Relaxed structures: La2Sn2O7

In La2Sn2O7, one O atom in 28 (next to 4 La) was replaced by H, As or Br. All runs used one cell of 44 atoms, in which the atoms and the lattice relaxed.

H substituting for O (next to 4 La) in La2Sn2O7 (Fd-3m), 1 in 28, spin-polarized, relaxed in PBEsol (doubtful):
{"group": "P-4m2", "cell": {"a": 7.575, "c": 10.716}, "sites": [["H", "1c", 0.5, 0.5, 0.5], ["La", "4j", 0, 0.2495, 0.8758], ["La", "4k", 0.2465, 0.5, 0.6271], ["O", "1a", 0, 0, 0], ["O", "2e", 0, 0, 0.2934], ["O", "2f", 0.5, 0.5, 0.2117], ["O", "2g", 0, 0.5, 0.0427], ["O", "2g", 0, 0.5, 0.4597], ["O", "2g", 0, 0.5, 0.748], ["O", "4h", 0.293, 0.293, 0], ["O", "4i", 0.2116, 0.2116, 0.5], ["O", "8l", 0.2089, 0.2917, 0.2503], ["Sn", "4j", 0, 0.2504, 0.3753], ["Sn", "4k", 0.2503, 0.5, 0.1254]]}

H substituting for O (next to 4 La) in La2Sn2O7 (Fd-3m), 1 in 28, spin-polarized, relaxed in r2SCAN+D3(BJ)-ATM:
{"group": "P-4m2", "cell": {"a": 7.567, "c": 10.699}, "sites": [["H", "1c", 0.5, 0.5, 0.5], ["La", "4j", 0, 0.2499, 0.8747], ["La", "4k", 0.2494, 0.5, 0.625], ["O", "1a", 0, 0, 0], ["O", "2e", 0, 0, 0.2954], ["O", "2f", 0.5, 0.5, 0.2079], ["O", "2g", 0, 0.5, 0.0446], ["O", "2g", 0, 0.5, 0.4551], ["O", "2g", 0, 0.5, 0.7472], ["O", "4h", 0.2955, 0.2955, 0], ["O", "4i", 0.2065, 0.2065, 0.5], ["O", "8l", 0.2053, 0.2942, 0.2497], ["Sn", "4j", 0, 0.2501, 0.375], ["Sn", "4k", 0.2501, 0.5, 0.1253]]}

As substituting for O (next to 4 La) in La2Sn2O7 (Fd-3m), 1 in 28, spin-polarized, relaxed in r2SCAN:
{"group": "P-4m2", "cell": {"a": 7.658, "c": 10.885}, "sites": [["As", "1c", 0.5, 0.5, 0.5], ["La", "4j", 0, 0.2452, 0.8799], ["La", "4k", 0.2303, 0.5, 0.6413], ["O", "1a", 0, 0, 0], ["O", "2e", 0, 0, 0.2929], ["O", "2f", 0.5, 0.5, 0.1967], ["O", "2g", 0, 0.5, 0.048], ["O", "2g", 0, 0.5, 0.4575], ["O", "2g", 0, 0.5, 0.7701], ["O", "4h", 0.2933, 0.2933, 0], ["O", "4i", 0.2015, 0.2015, 0.5], ["O", "8l", 0.2044, 0.2932, 0.2484], ["Sn", "4j", 0, 0.2499, 0.3761], ["Sn", "4k", 0.2495, 0.5, 0.1247]]}

As substituting for O (next to 4 La) in La2Sn2O7 (Fd-3m), 1 in 28, spin-polarized, relaxed in PBEsol:
{"group": "P-4m2", "cell": {"a": 7.634, "c": 10.85}, "sites": [["As", "1c", 0.5, 0.5, 0.5], ["La", "4j", 0, 0.2453, 0.88], ["La", "4k", 0.2303, 0.5, 0.6413], ["O", "1a", 0, 0, 0], ["O", "2e", 0, 0, 0.291], ["O", "2f", 0.5, 0.5, 0.1994], ["O", "2g", 0, 0.5, 0.0459], ["O", "2g", 0, 0.5, 0.4599], ["O", "2g", 0, 0.5, 0.7698], ["O", "4h", 0.2913, 0.2913, 0], ["O", "4i", 0.2041, 0.2041, 0.5], ["O", "8l", 0.2063, 0.291, 0.2483], ["Sn", "4j", 0, 0.2499, 0.3761], ["Sn", "4k", 0.2495, 0.5, 0.1248]]}

As substituting for O (next to 4 La) in La2Sn2O7 (Fd-3m), 1 in 28, spin-polarized, relaxed in r2SCAN+D3(BJ)-ATM:
{"group": "P-4m2", "cell": {"a": 7.643, "c": 10.862}, "sites": [["As", "1c", 0.5, 0.5, 0.5], ["La", "4j", 0, 0.2452, 0.8799], ["La", "4k", 0.2301, 0.5, 0.6411], ["O", "1a", 0, 0, 0], ["O", "2e", 0, 0, 0.2929], ["O", "2f", 0.5, 0.5, 0.197], ["O", "2g", 0, 0.5, 0.048], ["O", "2g", 0, 0.5, 0.4576], ["O", "2g", 0, 0.5, 0.7702], ["O", "4h", 0.2933, 0.2933, 0], ["O", "4i", 0.2016, 0.2016, 0.5], ["O", "8l", 0.2044, 0.2931, 0.2484], ["Sn", "4j", 0, 0.2499, 0.376], ["Sn", "4k", 0.2496, 0.5, 0.1248]]}

Br substituting for O (next to 4 La) in La2Sn2O7 (Fd-3m), 1 in 28, relaxed in r2SCAN:
44
Lattice="5.4486 -5.4562 0.1255 5.4395 5.4474 -0.0061 0.1197 -0.1318 10.9674" pbc="T T T"
O 2.333 -0.025 0.062
O 5.589 -0.098 0.155
O 5.539 3.207 0.197
O 2.796 2.708 0.557
Sn 1.386 1.352 1.339
La 4.091 -1.407 1.407
La 6.94 1.265 1.538
Sn 9.562 -1.347 1.566
O 5.458 -5.4 2.36
O 5.91 -2.686 2.728
O 2.781 -2.72 2.799
O 8.183 -0.453 2.843
O 2.709 0.485 2.77
O 4.982 2.764 2.839
O 5.408 0.02 3.21
La 4.265 -3.897 4.121
La 1.402 -1.397 4.106
Sn 6.715 -1.327 4.082
Sn 4.056 1.36 4.156
O 8.123 -2.633 4.896
O 5.479 -5.411 5.442
O 5.38 -2.179 5.418
O 7.451 0.113 5.411
O 3.204 -0.025 5.563
O 5.388 2.298 5.579
O 8.19 2.664 6.051
La 9.167 -1.078 6.324
Sn 4.153 -1.462 6.92
Sn 6.753 1.378 6.945
La 1.231 0.77 7.087
O 5.554 -0.185 7.83
Br 3.277 2.392 7.933
O 8.287 0.325 8.206
O 5.099 -2.94 8.253
O 2.762 -0.752 8.282
O 6.197 2.366 8.626
O 5.573 5.212 8.872
La 6.855 -1.427 9.607
Sn 9.639 1.172 9.693
Sn 6.986 3.88 9.742
La 4.408 1.289 10.101
O 2.931 -2.887 10.639
O 5.654 -3.375 10.992
O 8.774 -0.185 11.06

Br substituting for O (next to 4 La) in La2Sn2O7 (Fd-3m), 1 in 28, relaxed in PBEsol:
44
Lattice="5.4306 -5.4441 0.1309 5.4149 5.4285 -0.0158 0.1155 -0.1472 10.9289" pbc="T T T"
O 2.343 -0.044 0.075
O 5.564 -0.11 0.162
O 5.505 3.145 0.183
O 2.776 2.688 0.498
Sn 1.379 1.339 1.331
La 4.077 -1.408 1.417
Sn 9.52 -1.365 1.546
La 6.891 1.276 1.522
O 5.437 -5.399 2.373
O 5.862 -2.691 2.716
O 2.766 -2.716 2.798
O 8.146 -0.442 2.816
O 2.693 0.458 2.767
O 4.982 2.747 2.824
O 5.382 0.018 3.174
La 4.235 -3.904 4.105
La 1.395 -1.391 4.097
Sn 6.687 -1.329 4.06
Sn 4.038 1.353 4.145
O 8.094 -2.624 4.896
O 5.465 -5.394 5.43
O 5.35 -2.192 5.39
O 7.441 0.123 5.371
O 3.169 -0.021 5.558
O 5.361 2.311 5.561
O 8.148 2.658 6.01
La 9.137 -1.071 6.306
Sn 4.143 -1.466 6.907
Sn 6.723 1.362 6.915
La 1.235 0.774 7.06
O 5.534 -0.196 7.84
Br 3.269 2.4 7.896
O 5.103 -2.95 8.221
O 8.255 0.292 8.166
O 2.766 -0.72 8.281
O 6.153 2.323 8.605
O 5.546 5.174 8.807
La 6.867 -1.457 9.621
Sn 9.598 1.149 9.647
Sn 6.947 3.843 9.705
La 4.375 1.2 10.01
O 2.918 -2.9 10.63
O 5.634 -3.369 10.951
O 8.707 -0.218 11.001

Br substituting for O (next to 4 La) in La2Sn2O7 (Fd-3m), 1 in 28, relaxed in r2SCAN+D3(BJ)-ATM:
44
Lattice="5.4372 -5.4443 0.1284 5.4229 5.4301 -0.0146 0.1142 -0.1433 10.9349" pbc="T T T"
O 2.316 -0.038 0.071
O 5.575 -0.115 0.153
O 5.508 3.175 0.177
O 2.777 2.691 0.532
Sn 1.378 1.341 1.336
La 4.077 -1.409 1.409
Sn 9.532 -1.361 1.547
La 6.901 1.267 1.525
O 5.44 -5.397 2.351
O 5.892 -2.689 2.721
O 2.769 -2.718 2.796
O 8.157 -0.463 2.824
O 2.696 0.481 2.764
O 4.965 2.746 2.819
O 5.387 0.012 3.2
La 4.248 -3.899 4.106
La 1.396 -1.4 4.106
Sn 6.697 -1.332 4.069
Sn 4.042 1.354 4.145
O 8.104 -2.629 4.888
O 5.477 -5.388 5.428
O 5.367 -2.182 5.406
O 7.428 0.119 5.382
O 3.197 -0.028 5.552
O 5.378 2.294 5.554
O 8.166 2.653 6.038
La 9.145 -1.059 6.309
Sn 4.146 -1.462 6.91
Sn 6.73 1.366 6.918
La 1.233 0.784 7.066
O 5.541 -0.187 7.81
Br 3.295 2.392 7.889
O 5.086 -2.941 8.233
O 8.264 0.318 8.177
O 2.776 -0.734 8.288
O 6.177 2.347 8.588
O 5.548 5.185 8.825
La 6.869 -1.458 9.604
Sn 9.607 1.155 9.656
Sn 6.952 3.853 9.704
La 4.374 1.218 10.033
O 2.915 -2.895 10.61
O 5.633 -3.387 10.963
O 8.742 -0.21 11.013
